Relaxed structures: CrTiCN

Hydrostatic pressure was applied to CrTiCN. The atoms and the lattice relaxed at each pressure.

CrTiCN (started in Cm), at 1.5 GPa, spin-polarized, relaxed in PBEsol (VASP):
{"group": "Pm", "cell": {"a": 5.034, "b": 2.986, "c": 5.055, "beta": 109.98}, "sites": [["C", "1a", 0.0117, 0, 0.0048], ["C", "1b", 0.0119, 0.5, 0.5049], ["Cr", "1a", 0.2403, 0, 0.746], ["Cr", "1b", 0.2404, 0.5, 0.2455], ["N", "1a", 0.4961, 0, 0.4986], ["N", "1b", 0.4962, 0.5, 0.9987], ["Ti", "1a", 0.7518, 0, 0.2507], ["Ti", "1b", 0.7516, 0.5, 0.7506]]}

CrTiCN (Cm), at 3 GPa, spin-polarized, relaxed in PBEsol (VASP):
{"group": "Cm", "cell": {"a": 5.044, "b": 2.982, "c": 5.025, "beta": 109.99}, "sites": [["C", "2a", 0.0049, 0, 0.0118], ["Cr", "2a", 0.2458, 0.5, 0.2406], ["N", "2a", 0.4986, 0, 0.4959], ["Ti", "2a", 0.2507, 0, 0.7517]]}

CrTiCN (Cm), at 4.5 GPa, spin-polarized, relaxed in PBEsol (VASP):
{"group": "Cm", "cell": {"a": 5.038, "b": 2.977, "c": 5.015, "beta": 110.0}, "sites": [["C", "2a", 0.0049, 0, 0.0119], ["Cr", "2a", 0.2459, 0.5, 0.2406], ["N", "2a", 0.4986, 0, 0.4958], ["Ti", "2a", 0.2506, 0, 0.7517]]}
